Relaxed structures: Mg2Zn3O5

In Mg2Zn3O5, one Mg atom in 8 was replaced by Y, Ag or La. All runs used one cell of 40 atoms, in which the atoms and the lattice relaxed.

Y substituting for Mg in Mg2Zn3O5 (R-3m), 1 in 8, relaxed in r2SCAN:
{"group": "R3m", "cell": {"a": 6.114, "c": 37.061}, "sites": [["Mg", "3a", 0, 0, 0.0989], ["Mg", "9b", 0.0008, 0.5004, 0.0996], ["Mg", "9b", 0.1668, 0.3335, 0.2332], ["O", "3a", 0, 0, 0.2], ["O", "3a", 0, 0, 0.4017], ["O", "3a", 0, 0, 0.5986], ["O", "3a", 0, 0, 0.7998], ["O", "3a", 0, 0, 0.999], ["O", "9b", 0.0003, 0.5001, 0.0008], ["O", "9b", 0.0003, 0.5002, 0.4016], ["O", "9b", 0.0007, 0.5004, 0.7987], ["O", "9b", 0.0134, 0.5067, 0.1996], ["O", "9b", 0.1745, 0.3489, 0.9324], ["Y", "3a", 0, 0, 0.9001], ["Zn", "3a", 0, 0, 0.301], ["Zn", "3a", 0, 0, 0.4987], ["Zn", "3a", 0, 0, 0.7017], ["Zn", "9b", 0.0086, 0.5043, 0.3025], ["Zn", "9b", 0.167, 0.3339, 0.0341], ["Zn", "9b", 0.1706, 0.3411, 0.831]]}

Y substituting for Mg in Mg2Zn3O5 (R-3m), 1 in 8, relaxed in PBE:
{"group": "R3m", "cell": {"a": 6.194, "c": 37.515}, "sites": [["Mg", "3a", 0, 0, 0.099], ["Mg", "9b", 0.001, 0.5005, 0.0997], ["Mg", "9b", 0.1668, 0.3335, 0.2332], ["O", "3a", 0, 0, 0.2], ["O", "3a", 0, 0, 0.4019], ["O", "3a", 0, 0, 0.5987], ["O", "3a", 0, 0, 0.7998], ["O", "3a", 0, 0, 0.9987], ["O", "9b", 0.0003, 0.5001, 0.4018], ["O", "9b", 0.0005, 0.5003, 0.7986], ["O", "9b", 0.0007, 0.5004, 0.0008], ["O", "9b", 0.0129, 0.5064, 0.1999], ["O", "9b", 0.1741, 0.3483, 0.932], ["Y", "3a", 0, 0, 0.9001], ["Zn", "3a", 0, 0, 0.3007], ["Zn", "3a", 0, 0, 0.4989], ["Zn", "3a", 0, 0, 0.7018], ["Zn", "9b", 0.0089, 0.5044, 0.3024], ["Zn", "9b", 0.1671, 0.3342, 0.0342], ["Zn", "9b", 0.1707, 0.3414, 0.831]]}

Ag substituting for Mg in Mg2Zn3O5 (R-3m), 1 in 8, spin-polarized, relaxed in r2SCAN:
{"group": "R3m", "cell": {"a": 6.044, "c": 36.89}, "sites": [["Ag", "3a", 0, 0, 0.8998], ["Mg", "3a", 0, 0, 0.0998], ["Mg", "9b", 0, 0.5, 0.8998], ["Mg", "9b", 0.1669, 0.3338, 0.4332], ["O", "3a", 0, 0, 0], ["O", "3a", 0, 0, 0.2009], ["O", "3a", 0, 0, 0.4011], ["O", "3a", 0, 0, 0.5987], ["O", "3a", 0, 0, 0.7991], ["O", "9b", 0.0019, 0.501, 0.7984], ["O", "9b", 0.019, 0.5095, 0.1982], ["O", "9b", 0.1667, 0.3335, 0.7345], ["O", "9b", 0.1678, 0.3356, 0.3342], ["O", "9b", 0.1763, 0.3526, 0.9348], ["Zn", "3a", 0, 0, 0.3019], ["Zn", "3a", 0, 0, 0.4978], ["Zn", "3a", 0, 0, 0.7007], ["Zn", "9b", 0.0009, 0.5004, 0.7007], ["Zn", "9b", 0.0009, 0.5004, 0.3001], ["Zn", "9b", 0.1671, 0.3343, 0.8328]]}

Ag substituting for Mg in Mg2Zn3O5 (R-3m), 1 in 8, spin-polarized, relaxed in PBE:
{"group": "R3m", "cell": {"a": 6.126, "c": 37.371}, "sites": [["Ag", "3a", 0, 0, 0.1002], ["Mg", "3a", 0, 0, 0.9001], ["Mg", "9b", 0.0005, 0.5003, 0.9001], ["Mg", "9b", 0.1667, 0.3334, 0.4336], ["O", "3a", 0, 0, 0], ["O", "3a", 0, 0, 0.2011], ["O", "3a", 0, 0, 0.4015], ["O", "3a", 0, 0, 0.5987], ["O", "3a", 0, 0, 0.7989], ["O", "9b", 0.0001, 0.5001, 0.5987], ["O", "9b", 0.0023, 0.5012, 0.9991], ["O", "9b", 0.0195, 0.5098, 0.3987], ["O", "9b", 0.1676, 0.3352, 0.5351], ["O", "9b", 0.1763, 0.3526, 0.1351], ["Zn", "3a", 0, 0, 0.2992], ["Zn", "3a", 0, 0, 0.5023], ["Zn", "3a", 0, 0, 0.6981], ["Zn", "9b", 0.0008, 0.5004, 0.5005], ["Zn", "9b", 0.167, 0.3341, 0.0333], ["Zn", "9b", 0.1671, 0.3343, 0.6326]]}

La substituting for Mg in Mg2Zn3O5 (R-3m), 1 in 8, relaxed in r2SCAN:
{"group": "R3m", "cell": {"a": 6.163, "c": 37.214}, "sites": [["La", "3a", 0, 0, 0.0996], ["Mg", "3a", 0, 0, 0.9015], ["Mg", "9b", 0, 0.5, 0.1002], ["Mg", "9b", 0.1672, 0.3344, 0.2339], ["O", "3a", 0, 0, 0.0012], ["O", "3a", 0, 0, 0.2004], ["O", "3a", 0, 0, 0.4017], ["O", "3a", 0, 0, 0.5983], ["O", "3a", 0, 0, 0.7999], ["O", "9b", 0.0017, 0.5009, 0.9983], ["O", "9b", 0.0279, 0.514, 0.3993], ["O", "9b", 0.1668, 0.3336, 0.9319], ["O", "9b", 0.1682, 0.3364, 0.5354], ["O", "9b", 0.1787, 0.3574, 0.1354], ["Zn", "3a", 0, 0, 0.2978], ["Zn", "3a", 0, 0, 0.5022], ["Zn", "3a", 0, 0, 0.6981], ["Zn", "9b", 0.001, 0.5005, 0.299], ["Zn", "9b", 0.0098, 0.5049, 0.5032], ["Zn", "9b", 0.1722, 0.3444, 0.0298]]}

La substituting for Mg in Mg2Zn3O5 (R-3m), 1 in 8, relaxed in PBE:
{"group": "R3m", "cell": {"a": 6.245, "c": 37.649}, "sites": [["La", "3a", 0, 0, 0.9003], ["Mg", "3a", 0, 0, 0.0985], ["Mg", "9b", 0.0013, 0.5007, 0.0995], ["Mg", "9b", 0.1667, 0.3333, 0.2332], ["O", "3a", 0, 0, 0.1999], ["O", "3a", 0, 0, 0.4019], ["O", "3a", 0, 0, 0.5986], ["O", "3a", 0, 0, 0.7997], ["O", "3a", 0, 0, 0.9983], ["O", "9b", 0.0002, 0.5001, 0.4016], ["O", "9b", 0.0027, 0.5014, 0.7979], ["O", "9b", 0.0236, 0.5118, 0.1984], ["O", "9b", 0.1672, 0.3344, 0.335], ["O", "9b", 0.1803, 0.3605, 0.9335], ["Zn", "3a", 0, 0, 0.3013], ["Zn", "3a", 0, 0, 0.4982], ["Zn", "3a", 0, 0, 0.7023], ["Zn", "9b", 0.0114, 0.5057, 0.3035], ["Zn", "9b", 0.1674, 0.3348, 0.0344], ["Zn", "9b", 0.1719, 0.3438, 0.8301]]}
